Relaxed structures from a DFT study of interstitial H in SnO (P4/nmm)

They can include metastable forms and reference structures, such as a clean host or a free molecule. Learned potentials proposed many of the starting structures, and made any amorphous part.

A periodic cell (HO24Sn24, charge +1), relaxed in r2SCAN+rVV10:
49
Lattice="7.5891 -3.7946 4.7668 3.7946 7.5891 -4.7668 -3.7946 7.5891 4.7668" pbc="T T T"
Sn 2.843 6.57 -1.17
Sn 6.637 6.677 -1.156
Sn 2.837 10.393 -1.186
Sn 2.839 2.805 -1.081
O 10.313 4.715 -0.102
O 6.682 4.757 -0.071
O 2.854 8.491 -0.076
O 0.826 2.811 -0.003
O 4.869 2.795 -0.039
O 2.846 4.627 0.024
O 0.988 6.593 -0.003
O 4.733 6.592 -0.016
O 6.615 8.568 0.042
O 0.987 10.423 0.01
O 4.691 10.437 0.021
O 2.838 1.309 0.599
Sn 0.898 4.72 1.125
Sn 4.802 4.704 1.118
Sn 8.493 4.727 1.122
Sn 1.006 8.511 1.148
Sn 4.701 8.51 1.144
Sn 0.958 12.338 1.111
Sn 0.637 0.907 1.207
Sn 5.04 0.925 1.19
H 2.828 1.94 1.37
Sn 2.86 6.602 3.53
Sn 2.887 10.42 3.535
Sn 6.605 10.419 3.541
Sn 6.593 -0.939 3.57
Sn 6.672 2.866 3.576
Sn -0.965 6.555 3.559
Sn 6.7 6.594 3.573
Sn 2.791 2.861 3.671
O 6.626 0.987 4.706
O 4.722 2.882 4.697
O -0.966 4.769 4.678
O 2.775 4.759 4.747
O 4.796 6.579 4.67
O -2.831 6.735 4.729
O 0.886 6.748 4.738
O 2.954 8.464 4.656
O 6.69 8.534 4.704
O 4.736 10.388 4.748
O 4.734 -0.892 4.778
O 6.707 4.718 4.777
Sn 4.807 8.491 5.846
Sn 4.759 0.987 5.883
Sn 0.909 4.782 5.903
Sn 4.755 4.757 5.879

A periodic cell (HO24Sn24, charge -1), relaxed in r2SCAN+rVV10:
49
Lattice="7.5891 -3.7946 4.7668 3.7946 7.5891 -4.7668 -3.7946 7.5891 4.7668" pbc="T T T"
Sn 2.854 6.62 -1.159
Sn 6.611 6.654 -1.187
Sn 2.843 10.442 -1.16
Sn 2.847 2.845 -1.148
O 4.733 2.844 0.012
O 0.949 2.863 -0.01
O 8.553 2.853 0.001
O 2.854 4.745 0.02
O 0.951 6.639 -0.013
O 4.735 6.648 0.016
O 2.835 8.533 -0.031
O 0.947 10.437 0.003
O 4.73 10.423 0.001
O 2.845 12.332 0.016
O 0.939 14.222 -0.006
O 6.649 4.715 0.073
O 6.63 8.547 0.081
Sn 8.566 4.767 1.127
Sn 0.959 8.533 1.137
Sn 0.939 0.958 1.167
Sn 4.745 0.953 1.192
Sn 0.941 4.746 1.152
Sn 4.749 4.733 1.191
Sn 4.734 8.537 1.164
Sn 0.942 12.342 1.17
H 2.864 0.927 2.427
Sn 6.641 -0.935 3.565
Sn 2.826 2.816 3.573
Sn 6.646 2.847 3.581
Sn -0.951 6.644 3.62
Sn 2.837 6.611 3.62
Sn 6.644 6.63 3.61
Sn 6.635 10.429 3.594
Sn 2.842 10.455 3.629
O 6.617 -2.837 4.671
O 4.744 -0.92 4.723
O 6.653 0.954 4.722
O 4.751 2.838 4.725
O -0.955 8.537 4.737
O 2.889 8.53 4.688
O 6.63 8.53 4.748
O 6.654 4.734 4.76
O 2.849 4.76 4.82
O 0.941 6.641 4.78
O 4.756 6.615 4.759
Sn 4.751 0.959 5.903
Sn 0.951 4.743 5.942
Sn 4.747 4.724 5.914
Sn 4.733 8.528 5.891

A periodic cell (HO24Sn24, atomic moments summing to 0.7 μB), relaxed in r2SCAN+rVV10:
49
Lattice="7.5891 -3.7946 4.7668 3.7946 7.5891 -4.7668 -3.7946 7.5891 4.7668" pbc="T T T"
Sn 2.853 2.838 -1.166
Sn 2.82 6.622 -1.154
Sn 2.819 10.454 -1.15
Sn 6.577 6.682 -1.135
O 2.87 0.958 0.003
O 0.937 2.836 -0.049
O 4.763 2.842 0.001
O 8.512 2.881 0.004
O 2.847 4.71 0.005
O 6.622 4.772 0.028
O 0.939 6.608 0
O 4.687 6.649 0.03
O 2.793 8.537 -0.043
O 4.683 10.434 0.037
O 0.93 10.465 0.013
O 6.569 8.549 0.128
Sn 0.935 0.968 1.124
Sn 4.826 0.966 1.112
Sn 0.935 4.717 1.143
Sn 8.524 4.778 1.138
Sn 0.935 8.529 1.134
Sn 4.729 4.743 1.167
Sn 4.67 8.541 1.188
Sn 0.935 12.367 1.156
H 3.551 0.774 2.5
Sn 6.617 -0.933 3.572
Sn 2.787 2.797 3.633
Sn 6.64 2.818 3.58
Sn 2.841 6.592 3.596
Sn 6.636 6.646 3.615
Sn -0.943 6.657 3.616
Sn 6.608 10.448 3.602
Sn 2.851 10.478 3.589
O 2.892 8.534 4.644
O 6.606 -2.821 4.73
O 4.71 -0.903 4.718
O 6.645 0.935 4.739
O 4.737 2.813 4.714
O 6.65 4.723 4.737
O -2.87 6.664 4.733
O 2.826 4.71 4.794
O -0.954 4.78 4.778
O 4.734 6.601 4.754
O 0.966 6.658 4.803
O 6.606 8.555 4.762
Sn 4.736 0.954 5.919
Sn 0.931 4.746 5.946
Sn 4.741 4.714 5.896
Sn 4.723 8.536 5.89

A periodic cell (HO24Sn24, charge -1), relaxed in r2SCAN+rVV10:
49
Lattice="7.5891 -3.7946 4.7668 3.7946 7.5891 -4.7668 -3.7946 7.5891 4.7668" pbc="T T T"
Sn 2.817 2.817 -1.196
Sn 2.86 6.63 -1.194
Sn 6.605 6.619 -1.151
Sn 2.839 10.441 -1.204
O 0.977 6.63 -0.094
O 2.86 8.528 -0.052
O 0.921 10.458 -0.143
O 0.94 2.833 -0.024
O 4.719 2.807 -0.046
O 8.544 2.84 0.017
O 2.856 4.727 -0.05
O 6.623 4.719 -0.006
O 4.731 6.622 0.03
O 8.51 6.635 -0.026
O 6.613 8.516 -0.006
O 4.729 10.425 -0.014
O 2.84 12.307 0.016
O 0.842 14.187 0.112
Sn 0.935 0.944 1.146
Sn 4.718 0.918 1.121
Sn 4.724 4.703 1.14
Sn 8.528 4.738 1.139
Sn 4.723 8.542 1.148
Sn 0.911 12.259 1.131
Sn 0.978 4.771 1.162
Sn 0.988 8.53 1.182
H 0.738 6.77 2.334
Sn 6.639 -0.937 3.613
Sn 2.833 2.822 3.607
Sn 6.627 2.834 3.639
Sn -0.997 6.589 3.558
Sn 2.821 6.593 3.6
Sn 6.583 6.579 3.615
Sn 2.838 10.406 3.575
Sn 6.634 10.414 3.641
O -0.977 8.489 4.725
O 2.841 8.523 4.749
O 6.579 8.474 4.741
O 6.624 -2.826 4.752
O 6.635 0.952 4.815
O 4.717 2.811 4.795
O 2.829 4.695 4.774
O 6.634 4.697 4.84
O 0.938 6.607 4.784
O 4.715 6.587 4.833
Sn 4.723 0.922 5.943
Sn 0.931 4.723 5.927
Sn 4.724 8.511 5.919
Sn 4.712 4.699 5.966

A periodic cell (HO24Sn24, charge -1), relaxed in r2SCAN+rVV10:
49
Lattice="7.5891 -3.7946 4.7668 3.7946 7.5891 -4.7668 -3.7946 7.5891 4.7668" pbc="T T T"
Sn 2.818 6.616 -1.171
Sn 6.642 6.686 -1.182
Sn 2.824 10.423 -1.177
Sn 2.793 2.849 -1.12
O 2.781 0.961 0.017
O 0.888 2.867 0.01
O 4.691 2.86 0.023
O 2.812 4.759 0.043
O 0.912 6.655 0.002
O 4.742 6.652 -0.037
O 2.818 8.517 -0.03
O 0.943 10.422 0.004
O 4.724 10.4 -0.031
O 2.827 12.318 -0.006
O 0.907 14.205 -0.008
O 6.648 4.692 0.07
O 6.659 8.548 0.117
Sn 8.555 4.734 1.116
Sn 4.727 8.53 1.149
Sn 0.83 0.941 1.178
Sn 4.677 0.964 1.192
Sn 0.9 4.756 1.167
Sn 4.734 4.758 1.188
Sn 0.948 8.541 1.157
Sn 0.932 12.328 1.164
H 2.494 0.955 2.516
Sn 6.595 -0.921 3.579
Sn 2.836 2.821 3.585
Sn 6.61 2.876 3.619
Sn 2.783 6.624 3.644
Sn 6.626 6.626 3.616
Sn -0.991 6.66 3.633
Sn 2.802 10.437 3.642
Sn 6.6 10.385 3.571
O 6.545 -2.87 4.581
O 6.616 0.981 4.734
O 4.715 6.642 4.744
O 4.754 -0.919 4.794
O 4.738 2.87 4.79
O 2.81 4.781 4.835
O 6.622 4.765 4.794
O 0.888 6.651 4.809
O 2.796 8.529 4.77
O 6.627 8.501 4.773
O 4.732 10.379 4.752
Sn 0.911 4.728 5.938
Sn 4.712 4.757 5.935
Sn 4.711 8.518 5.915
Sn 4.748 0.97 5.955

A periodic cell (HO50Sn50, charge +1), relaxed in r2SCAN+rVV10:
101
Lattice="0 -11.3837 4.7668 -7.5891 3.7946 9.5336 -11.3837 3.7946 -4.7668" pbc="T T T"
Sn -8.548 -0.951 -1.148
Sn -12.332 -0.922 -1.137
Sn -12.341 2.839 -1.12
Sn -8.541 2.885 -1.137
O -2.87 -0.971 -0.054
O -10.553 -4.77 0.007
O -8.551 -2.919 -0.009
O -12.36 -2.809 -0.004
O -4.749 -2.825 0.005
O -10.414 -0.955 0.02
O -6.681 -0.965 0.016
O -12.316 0.949 0.039
O -4.769 0.931 -0.004
O -8.544 0.973 -0.023
O -14.234 2.846 0.029
O -10.438 2.863 0.019
O -8.543 -6.256 0.606
Sn -6.624 -2.865 1.149
Sn -2.835 -2.816 1.148
Sn -2.904 0.925 1.135
Sn -14.249 4.755 1.143
Sn -10.719 -6.668 1.227
Sn -6.354 -6.652 1.219
Sn -10.477 -2.857 1.153
Sn -14.23 0.952 1.186
Sn -10.419 0.958 1.173
Sn -6.665 0.952 1.153
H -8.54 -5.597 1.35
Sn -4.747 -8.533 3.621
Sn -0.994 -8.509 3.597
Sn -12.343 -4.731 3.63
Sn -4.741 -4.706 3.635
Sn -4.75 -0.958 3.631
Sn -12.327 -0.935 3.616
Sn -8.543 -0.928 3.622
Sn -16.126 2.799 3.609
Sn -12.366 2.855 3.624
Sn -8.543 2.851 3.6
Sn -8.541 -4.737 3.699
O -1.05 -10.465 4.7
O -4.74 -6.62 4.748
O -4.739 0.95 4.741
O -6.627 2.847 4.742
O -10.466 2.866 4.741
O -16.124 4.756 4.686
O -6.633 -8.527 4.772
O -2.868 -8.532 4.791
O -12.357 -6.636 4.787
O -8.539 -6.626 4.83
O -14.235 -4.731 4.776
O -10.444 -4.744 4.79
O -6.645 -4.725 4.794
O -2.848 -4.71 4.772
O -12.322 -2.831 4.77
O -8.549 -2.843 4.768
O -4.757 -2.828 4.816
O -14.227 -0.948 4.756
O -10.433 -0.922 4.783
O -6.655 -0.927 4.788
O -16.132 0.931 4.775
O -12.351 0.963 4.777
O -8.536 0.977 4.785
O -14.256 2.846 4.807
O -12.386 4.786 4.784
O -17.948 6.761 4.76
Sn -6.619 -6.638 5.934
Sn -2.861 -6.623 5.921
Sn -14.221 -2.829 5.923
Sn -10.446 -2.825 5.928
Sn -6.648 -2.828 5.949
Sn -14.237 0.933 5.928
Sn -10.443 0.976 5.923
Sn -6.629 0.975 5.902
Sn -18 4.771 5.92
Sn -14.247 4.767 5.925
Sn -10.455 -6.641 5.95
Sn -16.12 -4.826 8.341
Sn -8.556 2.84 8.334
Sn -4.736 -8.522 8.369
Sn -8.523 -4.763 8.36
Sn -4.744 -4.755 8.379
Sn -12.303 -4.75 8.351
Sn -16.138 -0.964 8.444
Sn -12.291 -0.904 8.351
Sn -8.503 -0.911 8.383
Sn -12.367 2.837 8.372
O -8.532 -6.659 9.52
O -4.742 -6.633 9.544
O -10.404 -4.768 9.517
O -6.648 -4.748 9.53
O -14.29 -4.621 9.532
O -12.218 -2.855 9.461
O -8.519 -2.834 9.5
O -14.13 -0.985 9.523
O -10.392 -0.895 9.527
O -8.471 1.009 9.548
O -6.621 -0.946 9.564
Sn -10.431 -6.637 10.675
Sn -6.65 -6.644 10.679
Sn -6.639 -2.858 10.684
Sn -10.368 -2.833 10.655

A periodic cell (HO24Sn24, charge +1), relaxed in r2SCAN+rVV10:
49
Lattice="7.5891 -3.7946 4.7668 3.7946 7.5891 -4.7668 -3.7946 7.5891 4.7668" pbc="T T T"
Sn 6.622 6.632 -1.157
Sn 2.838 6.652 -1.162
Sn 2.84 10.428 -1.161
Sn 2.832 2.833 -0.773
O 2.826 0.946 0.036
O 0.937 2.843 0.02
O 4.729 2.83 0.01
O 2.837 4.723 0.018
O 6.634 4.726 -0.001
O 10.427 4.743 -0.007
O 0.95 6.634 -0.002
O 4.727 6.629 0.011
O 8.516 6.631 -0.006
O 2.844 8.531 -0.013
O 6.619 8.529 -0.01
O 0.944 10.42 -0.021
O 4.734 10.433 -0.002
O 2.837 12.326 -0.001
O 0.938 14.218 0.015
Sn 0.955 8.533 1.136
Sn 0.945 12.314 1.138
Sn 0.873 0.888 1.194
Sn 4.798 0.89 1.191
Sn 8.532 4.733 1.152
Sn 0.878 4.795 1.187
Sn 4.799 4.79 1.189
Sn 4.737 8.544 1.157
H -0.971 10.391 2.281
Sn 6.597 -0.958 3.604
Sn 2.827 2.835 3.608
Sn 6.623 2.847 3.609
Sn -0.963 6.613 3.617
Sn 2.846 6.628 3.603
Sn 6.629 6.624 3.612
Sn 2.869 10.428 3.594
Sn 6.634 10.416 3.596
O 6.637 8.521 4.748
O 6.626 0.942 4.768
O 4.725 2.838 4.757
O 2.831 4.738 4.758
O 6.634 4.729 4.767
O 0.937 6.641 4.771
O 4.732 6.63 4.761
O 2.847 8.536 4.766
O 4.748 10.425 4.759
Sn 4.716 0.942 5.914
Sn 0.945 4.727 5.92
Sn 4.721 4.723 5.906
Sn 4.746 8.536 5.904

A periodic cell (HO50Sn50, charge +1), relaxed in r2SCAN+rVV10:
101
Lattice="0 -11.3837 4.7668 -7.5891 3.7946 9.5336 -11.3837 3.7946 -4.7668" pbc="T T T"
Sn -12.331 -0.951 -1.166
Sn -8.533 -0.953 -1.158
Sn -12.335 2.843 -1.169
Sn -8.538 2.847 -1.163
O -10.434 -4.742 -0.004
O -12.33 -2.846 -0.009
O -8.538 -2.845 -0.002
O -4.745 -2.839 -0.006
O -10.43 -0.949 -0.012
O -6.639 -0.946 -0.004
O -2.847 -0.946 -0.007
O -12.333 0.946 -0.015
O -8.537 0.947 -0.011
O -4.745 0.95 -0.003
O -14.23 2.842 -0.016
O -10.432 2.844 -0.017
Sn -10.435 -6.642 1.148
Sn -6.642 -6.625 1.145
Sn -10.435 -2.845 1.147
Sn -2.848 -2.842 1.15
Sn -14.24 0.934 1.126
Sn -10.426 0.937 1.127
Sn -6.64 0.953 1.147
Sn -14.24 4.744 1.129
Sn -6.64 -2.843 1.153
Sn -2.845 0.95 1.152
H -12.336 2.837 2.281
Sn -4.742 -8.537 3.613
Sn -0.947 -8.536 3.615
Sn -12.329 -4.757 3.599
Sn -8.532 -4.741 3.601
Sn -4.748 -4.748 3.601
Sn -12.329 -0.983 3.604
Sn -8.527 -0.959 3.605
Sn -4.741 -0.951 3.597
Sn -16.158 2.842 3.607
Sn -8.503 2.846 3.6
Sn -12.332 2.844 3.999
O -0.947 -10.435 4.764
O -6.641 -8.537 4.758
O -2.844 -8.537 4.763
O -12.331 -6.647 4.758
O -8.537 -6.642 4.754
O -4.745 -6.644 4.76
O -14.227 -4.751 4.757
O -10.43 -4.751 4.757
O -6.642 -4.744 4.762
O -2.848 -4.746 4.753
O -12.33 -2.858 4.755
O -8.539 -2.846 4.764
O -4.745 -2.849 4.754
O -14.222 -0.954 4.771
O -10.438 -0.953 4.77
O -6.637 -0.949 4.759
O -4.74 0.949 4.752
O -16.13 0.95 4.773
O -12.332 0.95 4.795
O -8.531 0.953 4.766
O -14.228 2.844 4.793
O -10.435 2.843 4.789
O -6.628 2.847 4.756
O -16.132 4.738 4.766
O -12.332 4.739 4.791
O -18.024 6.639 4.758
Sn -10.422 -6.637 5.897
Sn -6.639 -6.642 5.91
Sn -2.845 -6.642 5.91
Sn -14.224 -2.864 5.914
Sn -10.434 -2.864 5.913
Sn -6.638 -2.848 5.91
Sn -6.624 0.947 5.91
Sn -18.041 4.744 5.916
Sn -14.294 0.881 5.961
Sn -10.367 0.884 5.955
Sn -14.296 4.809 5.953
Sn -4.734 -8.537 8.361
Sn -4.747 -4.75 8.372
Sn -16.136 -4.736 8.37
Sn -12.33 -4.714 8.369
Sn -8.53 -4.739 8.372
Sn -8.546 -0.95 8.376
Sn -16.132 -0.946 8.382
Sn -12.334 -0.935 8.377
Sn -8.538 2.849 8.38
Sn -12.332 2.85 8.383
O -8.532 -6.645 9.537
O -4.733 -6.64 9.527
O -14.224 -4.742 9.529
O -10.44 -4.743 9.535
O -6.64 -4.746 9.53
O -16.125 -2.844 9.522
O -12.333 -2.835 9.518
O -8.545 -2.848 9.525
O -6.653 -0.953 9.525
O -14.23 -0.943 9.527
O -10.437 -0.944 9.527
O -8.542 0.95 9.524
Sn -10.369 -6.576 10.723
Sn -6.621 -6.643 10.686
Sn -10.44 -2.83 10.684
Sn -6.659 -2.848 10.688

A periodic cell (HO24Sn24, charge +1), relaxed in r2SCAN+rVV10:
49
Lattice="7.5891 -3.7946 4.7668 3.7946 7.5891 -4.7668 -3.7946 7.5891 4.7668" pbc="T T T"
Sn 2.831 2.84 -1.134
Sn 2.832 6.642 -1.139
Sn 6.615 6.636 -1.122
Sn 2.802 10.447 -1.137
O 2.842 0.946 0.032
O 0.94 2.845 0.017
O 4.738 2.846 0.002
O 8.513 2.869 0.015
O 2.841 4.734 0.001
O 6.62 4.761 0.023
O 10.41 4.757 0.009
O 0.954 6.649 0.025
O 4.719 6.649 0.043
O 8.518 6.667 0.024
O 2.828 8.566 0.014
O 0.918 10.451 0.014
O 2.823 12.353 0.025
O 0.916 14.244 0
O 6.61 8.556 0.072
O 4.724 10.46 0.051
Sn 0.917 0.941 1.161
Sn 4.759 0.96 1.164
Sn 4.733 4.741 1.165
Sn 0.953 4.754 1.161
Sn 8.526 4.75 1.171
Sn 4.655 8.495 1.22
Sn 0.937 8.552 1.174
Sn 0.91 12.351 1.163
H 2.817 2.773 2.315
Sn 6.638 -0.942 3.633
Sn 6.664 2.848 3.623
Sn -0.974 6.662 3.629
Sn 2.84 6.666 3.614
Sn 6.618 6.652 3.63
Sn 6.605 10.447 3.624
Sn 2.831 10.454 3.616
Sn 2.825 2.857 4.02
O 6.646 0.963 4.797
O 4.726 2.839 4.802
O 2.838 4.744 4.806
O 6.629 4.74 4.788
O 4.725 6.643 4.798
O 0.956 6.656 4.777
O 6.606 8.55 4.771
O 2.843 8.551 4.758
Sn 4.726 8.567 5.933
Sn 4.805 0.904 5.986
Sn 0.87 4.823 5.971
Sn 4.797 4.811 5.979

A periodic cell (HO50Sn50, charge +1), relaxed in r2SCAN+rVV10:
101
Lattice="0 -11.3837 4.7668 -7.5891 3.7946 9.5336 -11.3837 3.7946 -4.7668" pbc="T T T"
Sn -12.319 -0.954 -1.17
Sn -8.529 -0.965 -1.166
Sn -12.335 2.835 -1.16
Sn -8.531 2.81 -1.161
O -10.431 -4.754 -0.016
O -12.323 -2.851 -0.013
O -8.531 -2.858 -0.012
O -4.74 -2.853 -0.012
O -10.427 -0.961 -0.008
O -6.633 -0.961 -0.006
O -2.845 -0.957 -0.004
O -12.319 0.943 -0.006
O -8.531 0.935 -0.01
O -4.741 0.943 -0.002
O -14.226 2.839 -0.003
O -10.425 2.836 0.005
Sn -10.441 -6.66 1.127
Sn -6.628 -6.657 1.13
Sn -2.841 -2.853 1.145
Sn -10.437 -2.85 1.128
Sn -6.625 -2.849 1.133
Sn -10.426 0.926 1.147
Sn -6.636 0.929 1.148
Sn -2.841 0.94 1.145
Sn -14.206 0.942 1.153
Sn -14.245 4.737 1.156
H -8.537 -4.761 2.29
Sn -4.728 -8.551 3.609
Sn -0.944 -8.547 3.6
Sn -12.359 -4.752 3.608
Sn -4.705 -4.748 3.603
Sn -12.338 -0.946 3.604
Sn -8.532 -0.922 3.603
Sn -4.732 -0.948 3.604
Sn -16.119 2.846 3.619
Sn -12.332 2.845 3.616
Sn -8.536 2.856 3.611
Sn -8.534 -4.75 4.006
O -0.947 -10.445 4.758
O -6.639 -8.544 4.772
O -2.838 -8.544 4.763
O -12.333 -6.644 4.775
O -8.536 -6.644 4.801
O -4.732 -6.64 4.771
O -14.237 -4.752 4.759
O -6.636 -4.751 4.795
O -10.431 -4.748 4.797
O -2.829 -4.748 4.759
O -12.334 -2.855 4.767
O -8.531 -2.854 4.794
O -4.734 -2.855 4.771
O -14.226 -0.954 4.759
O -10.426 -0.951 4.765
O -6.64 -0.95 4.77
O -16.121 0.947 4.766
O -12.326 0.946 4.757
O -4.746 0.944 4.758
O -8.535 0.957 4.752
O -14.223 2.843 4.765
O -10.431 2.848 4.761
O -6.637 2.847 4.758
O -16.12 4.74 4.762
O -12.328 4.74 4.766
O -18.021 6.634 4.755
Sn -2.823 -6.648 5.913
Sn -14.244 -2.849 5.916
Sn -14.224 0.942 5.918
Sn -10.433 0.962 5.915
Sn -6.641 0.964 5.918
Sn -18.019 4.739 5.913
Sn -14.224 4.74 5.916
Sn -10.497 -6.714 5.964
Sn -6.569 -6.708 5.96
Sn -10.5 -2.783 5.956
Sn -6.57 -2.783 5.96
Sn -4.744 -8.543 8.374
Sn -12.323 -4.753 8.378
Sn -16.122 -4.749 8.368
Sn -8.533 -4.743 8.385
Sn -4.74 -4.741 8.381
Sn -16.124 -0.959 8.363
Sn -12.33 -0.952 8.372
Sn -8.532 -0.952 8.381
Sn -12.323 2.843 8.368
Sn -8.538 2.835 8.371
O -8.535 -6.638 9.531
O -4.742 -6.643 9.523
O -14.219 -4.748 9.522
O -10.429 -4.745 9.532
O -6.637 -4.744 9.528
O -16.122 -2.853 9.52
O -12.328 -2.852 9.525
O -8.535 -2.849 9.53
O -14.223 -0.957 9.519
O -10.432 -0.952 9.525
O -6.635 -0.951 9.532
O -8.535 0.941 9.53
Sn -10.43 -6.641 10.689
Sn -6.636 -6.64 10.684
Sn -10.43 -2.847 10.682
Sn -6.636 -2.848 10.687

A periodic cell (HO24Sn24, charge +1), relaxed in r2SCAN+rVV10:
49
Lattice="7.5891 -3.7946 4.7668 3.7946 7.5891 -4.7668 -3.7946 7.5891 4.7668" pbc="T T T"
Sn 2.973 3.051 -1.316
Sn 6.617 6.683 -1.169
Sn 2.802 6.704 -1.073
Sn 2.809 10.417 -1.088
O 6.598 4.779 -0.056
H 2.211 1.348 -0.036
O 1.103 2.63 0.047
O 4.74 2.899 -0.019
O 8.491 2.862 -0.017
O 2.842 4.787 -0.029
O 4.712 6.69 0.025
O 6.638 8.542 0.04
O 0.902 10.447 0.019
O 2.809 12.289 0.04
O 10.35 4.737 0.123
O 0.929 6.63 0.055
O 2.804 8.563 0.093
Sn 4.788 0.947 1.112
Sn 0.992 4.665 1.176
Sn 4.757 4.773 1.156
Sn 8.406 4.765 1.155
Sn 0.886 8.545 1.175
Sn 4.756 8.562 1.203
Sn 0.936 12.355 1.169
Sn 0.587 0.868 1.447
Sn 6.69 -1.015 3.641
Sn 2.877 2.823 3.637
Sn 6.66 2.793 3.627
Sn -0.959 6.519 3.578
Sn 2.858 6.608 3.618
Sn 6.631 6.662 3.6
Sn 2.84 10.442 3.578
Sn 6.639 10.456 3.63
O -0.736 8.515 4.47
O 4.721 -0.947 4.718
O 6.635 4.735 4.692
O 0.943 6.573 4.745
O 2.826 8.53 4.746
O 6.735 0.825 4.789
O 0.949 2.849 4.769
O 4.806 2.774 4.792
O 2.899 4.714 4.794
O 4.76 6.668 4.778
O 6.652 8.603 4.768
O -2.817 6.735 4.858
Sn 4.761 0.894 5.927
Sn 0.97 4.731 5.936
Sn 4.794 4.731 5.911
Sn 4.732 8.563 5.903

A periodic cell (HO24Sn24, charge +1), relaxed in HSE06:
49
Lattice="7.5891 -3.7946 4.7668 3.7946 7.5891 -4.7668 -3.7946 7.5891 4.7668" pbc="T T T"
Sn 2.83 2.849 -1.125
Sn 2.832 6.639 -1.138
Sn 6.618 6.639 -1.113
Sn 2.802 10.448 -1.125
O 2.831 0.953 0.023
O 0.938 2.851 0.018
O 4.734 2.852 0.001
O 8.521 2.866 0.015
O 2.839 4.742 0.004
O 6.624 4.761 0.015
O 10.408 4.755 0.011
O 0.954 6.65 0.019
O 4.72 6.65 0.039
O 8.519 6.662 0.025
O 2.834 8.562 0.011
O 0.923 10.452 0.016
O 4.731 10.455 0.047
O 2.825 12.351 0.027
O 0.918 14.242 0.006
O 6.604 8.555 0.07
Sn 0.915 0.945 1.147
Sn 4.749 0.958 1.13
Sn 4.74 4.744 1.148
Sn 8.525 4.747 1.159
Sn 0.949 4.76 1.15
Sn 4.658 8.495 1.208
Sn 0.943 8.553 1.158
Sn 0.912 12.351 1.156
H 2.816 2.809 2.327
Sn 6.637 -0.946 3.645
Sn 6.66 2.855 3.635
Sn -0.975 6.664 3.647
Sn 2.837 6.661 3.646
Sn 6.622 6.652 3.646
Sn 2.829 10.448 3.639
Sn 6.613 10.449 3.633
Sn 2.827 2.84 4.037
O 6.642 0.965 4.793
O 4.721 2.84 4.799
O 2.835 4.726 4.807
O 6.63 4.743 4.793
O 0.949 6.644 4.782
O 4.728 6.639 4.803
O 2.846 8.548 4.766
O 6.612 8.553 4.771
Sn 4.733 8.563 5.922
Sn 4.796 0.905 5.959
Sn 0.869 4.815 5.965
Sn 4.795 4.806 5.966

A periodic cell (HO24Sn24, net moment 1 μB), relaxed in HSE06:
49
Lattice="7.5891 -3.7946 4.7668 3.7946 7.5891 -4.7668 -3.7946 7.5891 4.7668" pbc="T T T"
Sn 2.839 2.849 -1.162
Sn 2.83 6.631 -1.139
Sn 6.563 6.64 -1.13
Sn 2.821 10.455 -1.132
O 0.933 2.841 -0.045
O 4.755 2.837 -0.004
O 8.524 2.879 0.002
O 2.845 4.715 -0.001
O 6.615 4.752 0.049
O 0.939 6.615 -0.014
O 2.802 8.542 -0.033
O 4.682 10.444 0.044
O 0.928 10.461 0.004
O 4.685 6.643 0.05
O 6.564 8.543 0.071
Sn 4.82 0.977 1.048
Sn 0.946 0.97 1.117
Sn 0.934 4.73 1.124
Sn 8.523 4.767 1.137
Sn 0.936 8.531 1.116
Sn 0.93 12.36 1.145
Sn 4.719 4.741 1.167
Sn 4.685 8.544 1.172
H 3.652 0.705 2.476
Sn 6.61 -0.935 3.601
Sn 2.779 2.827 3.648
Sn 6.625 2.82 3.603
Sn 2.85 6.596 3.609
Sn 6.63 6.638 3.625
Sn -0.95 6.654 3.631
Sn 2.862 10.485 3.605
Sn 6.618 10.454 3.621
O 2.893 8.538 4.643
O 6.614 -2.818 4.744
O 4.7 -0.921 4.727
O 6.63 0.938 4.748
O 4.725 2.823 4.732
O 6.645 4.721 4.744
O -2.865 6.666 4.744
O 2.819 4.725 4.799
O -0.958 4.783 4.782
O 4.736 6.604 4.758
O 0.964 6.677 4.811
O -0.926 8.555 4.752
O 6.606 8.552 4.75
Sn 4.714 0.947 5.893
Sn 4.737 4.723 5.891
Sn 0.925 4.752 5.942
Sn 4.732 8.539 5.876

A periodic cell (HO24Sn24, charge -1), relaxed in HSE06:
49
Lattice="7.5891 -3.7946 4.7668 3.7946 7.5891 -4.7668 -3.7946 7.5891 4.7668" pbc="T T T"
Sn 6.617 6.669 -1.191
Sn 2.848 2.845 -1.139
Sn 2.854 6.621 -1.147
Sn 2.845 10.443 -1.149
O 4.731 2.843 0.014
O 0.955 2.858 -0.011
O 2.854 4.745 0.019
O 0.955 6.636 -0.01
O 4.739 6.656 0.009
O 2.835 8.534 -0.033
O 0.948 10.431 -0.001
O 4.728 10.424 -0.002
O 2.844 12.334 0.015
O 0.942 14.221 -0.001
O 6.648 4.712 0.069
O 6.625 8.547 0.088
Sn 0.94 4.739 1.134
Sn 8.557 4.764 1.113
Sn 0.961 8.531 1.124
Sn 0.944 12.336 1.15
Sn 0.952 0.958 1.161
Sn 4.726 0.951 1.188
Sn 4.752 4.74 1.172
Sn 4.733 8.542 1.153
H 2.874 0.92 2.437
Sn 6.642 -0.939 3.589
Sn 2.826 2.807 3.581
Sn 6.647 2.847 3.599
Sn -0.951 6.644 3.632
Sn 2.836 6.618 3.639
Sn 6.644 6.629 3.626
Sn 6.637 10.433 3.615
Sn 2.843 10.453 3.642
O 6.614 -2.837 4.682
O 4.741 -0.922 4.723
O 6.649 0.955 4.722
O 4.75 2.834 4.727
O -0.959 8.539 4.727
O 2.891 8.534 4.697
O 6.629 8.528 4.747
O 6.655 4.734 4.763
O 2.847 4.767 4.82
O 0.937 6.645 4.782
O 4.759 6.618 4.759
O 4.76 10.44 4.765
Sn 4.746 0.954 5.887
Sn 0.951 4.745 5.923
Sn 4.741 4.726 5.893
Sn 4.737 8.531 5.879
